MgZnCd2Te4 (P-4m2)

MgZnCd2Te4 was modelled from MgMnTe2 (P-4m2) by replacing Mn by Cd, then making a 1 + 1 superlattice of Mg and Zn (001) planes.

The geometry is from PBEsol (VASP, 450 eV cutoff) under symmetry constraints. Single-point runs followed with the hybrid HSE06@PBE (GPAW) and GLLB-SC (GPAW). Values from the machine-learned potential PET-MAD-S 1.6 follow a separate relaxation.

Computing times, on virtual CPUs of a shared server
Method | k-points | One run
PBEsol (VASP) | 6×6×2 | not given
GLLB-SC (GPAW) | 6×6×2 | 94 s on 2 CPUs
HSE06@PBE (GPAW) | 3×3×1 | 40 s on 2 CPUs
PET-MAD-S 1.6 | n/a | under 1 s on 1 CPU
One run is the wall time to compute the 8-atom cell from scratch, at fixed geometry with those k-points, plus any analysis of its bands, orbitals and charges, which differs between methods.

Spin-orbit coupling is left out of the properties listed below, though the crystal holds Te.

Band gap (eV): PBEsol gives 1.11, HSE06@PBE gives 1.99, GLLB-SC gives 2.13
Formation energy (eV/atom): PBEsol gives −0.485, PET-MAD-S 1.6 gives −0.707
Volume per atom (Å³): PBEsol gives 32.36, PET-MAD-S 1.6 gives 33.03
Bulk modulus (GPa): PBEsol gives 42, PET-MAD-S 1.6 gives 39
Harmonic-mean electron mass (m_e): PBEsol gives 0.094, GLLB-SC gives 0.129
Harmonic-mean hole mass (m_e): PBEsol gives 0.21, GLLB-SC gives 0.28
Shear modulus (GPa): PBEsol gives 15, PET-MAD-S 1.6 gives 15

In PBEsol the gap is direct in this ordered cell; the valence edge is mainly Te p; the conduction edge is mainly Te s, Cd s and Zn s.

At 0 K, PBEsol finds no imaginary vibration at the zone centre.

The crystal is tetragonal (P-4m2). Its primitive cell in POSCAR format:
MgZnCd2Te4
1.0
4.4984 0 0
0 4.4984 0
0 0 12.7937
Zn Mg Cd Te
1 1 2 4
Direct
0 0 0
0 0 0.5
0.5 0.5 0.2421
0.5 0.5 0.7579
0 0.5 0.1113
0 0.5 0.6271
0.5 0 0.3729
0.5 0 0.8887

Mg has 4 Te at 2.78 Å; Zn has 4 Te at 2.66 Å; Cd has 4 Te at 2.80 Å.